Relaxed structures: V2Mn3Al

In V2Mn3Al, every V atom was replaced by Ti, Nb, Mo or Ta. Each began in the structure of V2Mn3Al, and the atoms and the lattice relaxed within its symmetry.

V2Mn3Al (Cmmm), spin-polarized, relaxed in PBEsol (Quantum ESPRESSO) (doubtful):
{"group": "Cmmm", "cell": {"a": 4.038, "b": 12.056, "c": 2.88}, "sites": [["Al", "2a", 0, 0, 0], ["Mn", "2c", 0, 0.5, 0.5], ["Mn", "4j", 0, 0.1724, 0.5], ["V", "4i", 0, 0.3374, 0]]}

Ti2Mn3Al (Cmmm), spin-polarized, relaxed in PBEsol (Quantum ESPRESSO):
{"group": "Cmmm", "cell": {"a": 4.133, "b": 12.38, "c": 2.993}, "sites": [["Al", "2a", 0, 0, 0], ["Mn", "2c", 0, 0.5, 0.5], ["Mn", "4j", 0, 0.1703, 0.5], ["Ti", "4i", 0, 0.3385, 0]]}

Nb2Mn3Al (Cmmm), spin-polarized, relaxed in PBEsol (Quantum ESPRESSO):
{"group": "Cmmm", "cell": {"a": 4.181, "b": 12.616, "c": 3.034}, "sites": [["Al", "2a", 0, 0, 0], ["Mn", "2c", 0, 0.5, 0.5], ["Mn", "4j", 0, 0.1694, 0.5], ["Nb", "4i", 0, 0.3399, 0]]}

Mo2Mn3Al (Cmmm), relaxed in PBEsol (Quantum ESPRESSO):
{"group": "Cmmm", "cell": {"a": 4.136, "b": 12.295, "c": 2.949}, "sites": [["Al", "2a", 0, 0, 0], ["Mn", "2c", 0, 0.5, 0.5], ["Mn", "4j", 0, 0.1706, 0.5], ["Mo", "4i", 0, 0.3382, 0]]}

Ta2Mn3Al (Cmmm), held on the lattice of V2Mn3Al, spin-polarized, relaxed in r2SCAN (VASP):
{"group": "Cmmm", "cell": {"a": 4.246, "b": 12.734, "c": 3.044}, "sites": [["Al", "2a", 0, 0, 0], ["Mn", "2c", 0, 0.5, 0.5], ["Mn", "4j", 0, 0.1672, 0.5], ["Ta", "4i", 0, 0.338, 0]]}

Ta2Mn3Al (Cmmm), held on the lattice of V2Mn3Al, spin-polarized, relaxed in PBEsol (Quantum ESPRESSO):
{"group": "Cmmm", "cell": {"a": 4.037, "b": 12.058, "c": 2.88}, "sites": [["Al", "2a", 0, 0, 0], ["Mn", "2c", 0, 0.5, 0.5], ["Mn", "4j", 0, 0.1674, 0.5], ["Ta", "4i", 0, 0.339, 0]]}
